Crystal record: BeMg3Se4 (I-42m)

BeMg3Se4 was modelled from BeZn3Se4 (I-42m) by replacing Zn by Mg.

Method
Our DFT code relaxed the cell in HSE06, with our DFT code's soft PAW datasets, plane waves to 420 eV, Gaussian smearing of 0.02 eV. A copy was also relaxed with r2SCAN (our DFT code) and the machine-learned potential PET-MAD-S 1.6.

Computing times, on virtual CPUs of a shared AMD EPYC server
Method | k-points | One run
HSE06 (our DFT code) | 6×6×6 | 60 s on 6 CPUs
r2SCAN (our DFT code) | 6×6×6 | 50 s on 1 CPU
LAK (VASP) | 6×6×6 | not given
SCAN0 (VASP) | 3×3×3 | not given
HSE06+BSE (VASP) | 7×7×7 | not given
PET-MAD-S 1.6 | n/a | under 1 s on 1 CPU
One run is the wall time to compute the 8-atom cell from scratch, at fixed geometry with those k-points, plus any analysis of its bands, orbitals and charges, which differs between methods. Semilocal runs correct the energies, forces and stresses of SCAN0 (VASP) for a coarse k-mesh, and a single run's time leaves them out. The time of a method with +BSE in its name includes its semilocal bands and screening, but not the run whose gap it borrows.

Structure
The crystal is tetragonal (I-42m). Its primitive cell in JSON:
{"lattice_angstrom": [[-2.8837, 2.8837, 5.7095], [2.8837, -2.8837, 5.7095], [2.8837, 2.8837, -5.7095]], "species": ["Be", "Mg", "Mg", "Mg", "Se", "Se", "Se", "Se"], "fractional": [[0.5, 0.5, 0.0], [0.0, 0.0, 0.0], [0.25, 0.75, 0.5], [0.75, 0.25, 0.5], [0.1588, 0.6108, 0.0], [0.3892, 0.3892, 0.548], [0.6108, 0.1588, 0.0], [0.8412, 0.8412, 0.452]]}

Properties
Property | Method and value
Band gap (eV) | HSE06 gives 3.74, r2SCAN gives 3.45
Formation energy (eV/atom) | HSE06 gives −1.260, r2SCAN gives −1.301, PET-MAD-S 1.6 gives −1.310
Volume per atom (Å³) | HSE06 gives 23.74, r2SCAN gives 23.75, PET-MAD-S 1.6 gives 23.78
Bulk modulus (GPa) | PET-MAD-S 1.6 gives 53

In HSE06 the gap is direct. SCAN0 typically makes a semiconductor's gap 0.7 eV too wide. The hybrid SCAN0 in the program VASP disagrees on the band gap, giving 4.86 eV. Local-orbital LDA in the program GPAW disagrees on the band gap, giving 2.44 eV. Excitons were added by the Bethe-Salpeter equation (HSE06+BSE, in VASP), on r2SCAN bands moved rigidly to the gap of HSE06. The equation's k-mesh and limited bands can put its refractive index 5% off, or 10% near the absorption edge. HSE06's gap is often 1 to 3 eV too narrow in a wide-gap crystal, and about 1 eV in a thin film, which puts the excitons too low by as much, and an index up to 15% too high. In HSE06+BSE, the mean refractive index at 589 nm is 2.43.

Stability
At 0 K, HSE06 finds no imaginary vibration at the zone centre.